Relaxed structures: Sn2TiO4

In Sn2TiO4, one Ti atom in 4 was replaced by Ge or Rh. All runs used one cell of 28 atoms, in which the atoms and the lattice relaxed.

Ge substituting for Ti in Sn2TiO4 (P42/mbc), 1 in 4, relaxed in r2SCAN:
{"group": "C222", "cell": {"a": 11.98, "b": 12.068, "c": 5.899}, "sites": [["Ge", "2b", 0, 0.5, 0], ["O", "4e", 0.158, 0.5, 0], ["O", "4f", 0.1635, 0.5, 0.5], ["O", "4g", 0, 0.1632, 0], ["O", "4h", 0, 0.1642, 0.5], ["O", "8l", 0.0102, 0.3928, 0.7561], ["O", "8l", 0.1096, 0.0104, 0.2498], ["Sn", "8l", 0.0952, 0.2427, 0.2481], ["Sn", "8l", 0.2402, 0.4043, 0.7512], ["Ti", "2a", 0, 0, 0], ["Ti", "2c", 0, 0.5, 0.5], ["Ti", "2d", 0, 0, 0.5]]}

Ge substituting for Ti in Sn2TiO4 (P42/mbc), 1 in 4, relaxed in PBEsol:
{"group": "C222", "cell": {"a": 11.896, "b": 11.997, "c": 5.897}, "sites": [["Ge", "2b", 0, 0.5, 0], ["O", "4e", 0.159, 0.5, 0], ["O", "4f", 0.1637, 0.5, 0.5], ["O", "4g", 0, 0.1632, 0], ["O", "4h", 0, 0.1642, 0.5], ["O", "8l", 0.0116, 0.3919, 0.7548], ["O", "8l", 0.11, 0.0116, 0.2498], ["Sn", "8l", 0.0971, 0.2425, 0.2482], ["Sn", "8l", 0.2405, 0.4023, 0.7506], ["Ti", "2a", 0, 0, 0], ["Ti", "2c", 0, 0.5, 0.5], ["Ti", "2d", 0, 0, 0.5]]}

Ge substituting for Ti in Sn2TiO4 (P42/mbc), 1 in 4, relaxed in r2SCAN+rVV10:
{"group": "C222", "cell": {"a": 11.912, "b": 11.998, "c": 5.873}, "sites": [["Ge", "2b", 0, 0.5, 0], ["O", "4e", 0.1585, 0.5, 0], ["O", "4f", 0.1639, 0.5, 0.5], ["O", "4g", 0, 0.1637, 0], ["O", "4h", 0, 0.1647, 0.5], ["O", "8l", 0.0108, 0.3922, 0.7562], ["O", "8l", 0.1103, 0.0111, 0.2498], ["Sn", "8l", 0.0965, 0.2431, 0.2481], ["Sn", "8l", 0.2406, 0.403, 0.7512], ["Ti", "2a", 0, 0, 0], ["Ti", "2c", 0, 0.5, 0.5], ["Ti", "2d", 0, 0, 0.5]]}

Rh substituting for Ti in Sn2TiO4 (P42/mbc), 1 in 4, relaxed in r2SCAN:
{"group": "C222", "cell": {"a": 11.973, "b": 12.001, "c": 5.934}, "sites": [["O", "4e", 0.169, 0.5, 0], ["O", "4f", 0.1661, 0.5, 0.5], ["O", "4g", 0, 0.1639, 0], ["O", "4h", 0, 0.1639, 0.5], ["O", "8l", 0.012, 0.3867, 0.7405], ["O", "8l", 0.1093, 0.008, 0.2499], ["Rh", "2b", 0, 0.5, 0], ["Sn", "8l", 0.0942, 0.2441, 0.2495], ["Sn", "8l", 0.2412, 0.4041, 0.7497], ["Ti", "2a", 0, 0, 0], ["Ti", "2c", 0, 0.5, 0.5], ["Ti", "2d", 0, 0, 0.5]]}

Rh substituting for Ti in Sn2TiO4 (P42/mbc), 1 in 4, relaxed in PBEsol:
{"group": "C222", "cell": {"a": 11.888, "b": 11.961, "c": 5.902}, "sites": [["O", "4e", 0.1677, 0.5, 0], ["O", "4f", 0.1655, 0.5, 0.5], ["O", "4g", 0, 0.1635, 0], ["O", "4h", 0, 0.1638, 0.5], ["O", "8l", 0.0132, 0.3863, 0.7429], ["O", "8l", 0.11, 0.0095, 0.2499], ["Rh", "2b", 0, 0.5, 0], ["Sn", "8l", 0.0964, 0.2439, 0.249], ["Sn", "8l", 0.2411, 0.4019, 0.7496], ["Ti", "2a", 0, 0, 0], ["Ti", "2c", 0, 0.5, 0.5], ["Ti", "2d", 0, 0, 0.5]]}

Rh substituting for Ti in Sn2TiO4 (P42/mbc), 1 in 4, relaxed in r2SCAN+rVV10:
{"group": "C222", "cell": {"a": 11.901, "b": 11.938, "c": 5.903}, "sites": [["O", "4e", 0.1695, 0.5, 0], ["O", "4f", 0.1664, 0.5, 0.5], ["O", "4g", 0, 0.1643, 0], ["O", "4h", 0, 0.1644, 0.5], ["O", "8l", 0.0128, 0.3858, 0.7408], ["O", "8l", 0.11, 0.0088, 0.25], ["Rh", "2b", 0, 0.5, 0], ["Sn", "8l", 0.0956, 0.2443, 0.2494], ["Sn", "8l", 0.2414, 0.4027, 0.7497], ["Ti", "2a", 0, 0, 0], ["Ti", "2c", 0, 0.5, 0.5], ["Ti", "2d", 0, 0, 0.5]]}
